Relaxed structures: PbSnO3

Hydrostatic pressure was applied to PbSnO3. The atoms and the lattice relaxed at each pressure.

PbSnO3 (R-3), relaxed in MS0 (VASP):
{"group": "R-3", "cell": {"a": 5.461, "c": 19.82}, "sites": [["O", "18f", 0.001, 0.3636, 0.9432], ["Pb", "6c", 0, 0, 0.1128], ["Sn", "6c", 0, 0, 0.3338]]}

PbSnO3 (R-3), at 3 GPa, relaxed in r2SCAN (our DFT code):
{"group": "R-3", "cell": {"a": 5.433, "c": 18.411}, "sites": [["O", "18f", 0.0026, 0.6351, 0.9388], ["Pb", "6c", 0, 0, 0.1211], ["Sn", "6c", 0, 0, 0.3349]]}

PbSnO3 (R-3), at 3 GPa, relaxed in PBEsol (our DFT code):
{"group": "R-3", "cell": {"a": 5.477, "c": 17.647}, "sites": [["O", "18f", 0.0051, 0.3741, 0.9354], ["Pb", "6c", 0, 0, 0.1253], ["Sn", "6c", 0, 0, 0.3363]]}

PbSnO3 (R-3), at 3 GPa, relaxed in MS0 (VASP):
{"group": "R-3", "cell": {"a": 5.462, "c": 18.161}, "sites": [["O", "18f", 0.0034, 0.369, 0.9378], ["Pb", "6c", 0, 0, 0.1227], ["Sn", "6c", 0, 0, 0.3353]]}

PbSnO3 (R-3), at 3 GPa, relaxed in LDA (CP2K):
{"group": "R-3", "cell": {"a": 5.392, "c": 17.655}, "sites": [["O", "18f", 0.0043, 0.3696, 0.9367], ["Pb", "6c", 0, 0, 0.1236], ["Sn", "6c", 0, 0, 0.336]]}

PbSnO3 (R-3), at 6 GPa, relaxed in MS0 (VASP):
{"group": "R-3", "cell": {"a": 5.451, "c": 17.529}, "sites": [["O", "18f", 0.0049, 0.3728, 0.9354], ["Pb", "6c", 0, 0, 0.1268], ["Sn", "6c", 0, 0, 0.3363]]}

PbSnO3 (R-3), at 6 GPa, relaxed in LDA (CP2K):
{"group": "R-3", "cell": {"a": 5.384, "c": 17.084}, "sites": [["O", "18f", 0.0061, 0.3736, 0.9345], ["Pb", "6c", 0, 0, 0.1273], ["Sn", "6c", 0, 0, 0.3373]]}

PbSnO3 (R-3), at 9 GPa, relaxed in r2SCAN (our DFT code):
{"group": "R-3", "cell": {"a": 5.417, "c": 17.221}, "sites": [["O", "18f", 0.0053, 0.3751, 0.9343], ["Pb", "6c", 0, 0, 0.1284], ["Sn", "6c", 0, 0, 0.3369]]}

PbSnO3 (R-3), at 9 GPa, relaxed in PBEsol (our DFT code):
{"group": "R-3", "cell": {"a": 5.467, "c": 16.611}, "sites": [["O", "18f", 0.009, 0.3854, 0.9308], ["Pb", "6c", 0, 0, 0.131], ["Sn", "6c", 0, 0, 0.3389]]}

PbSnO3 (R-3), at 9 GPa, relaxed in MS0 (VASP):
{"group": "R-3", "cell": {"a": 5.437, "c": 17.126}, "sites": [["O", "18f", 0.0057, 0.6297, 0.9337], ["Pb", "6c", 0, 0, 0.1292], ["Sn", "6c", 0, 0, 0.3368]]}

PbSnO3 (R-3), at 9 GPa, relaxed in LDA (CP2K):
{"group": "R-3", "cell": {"a": 5.372, "c": 16.722}, "sites": [["O", "18f", 0.0073, 0.3766, 0.9331], ["Pb", "6c", 0, 0, 0.1295], ["Sn", "6c", 0, 0, 0.3383]]}
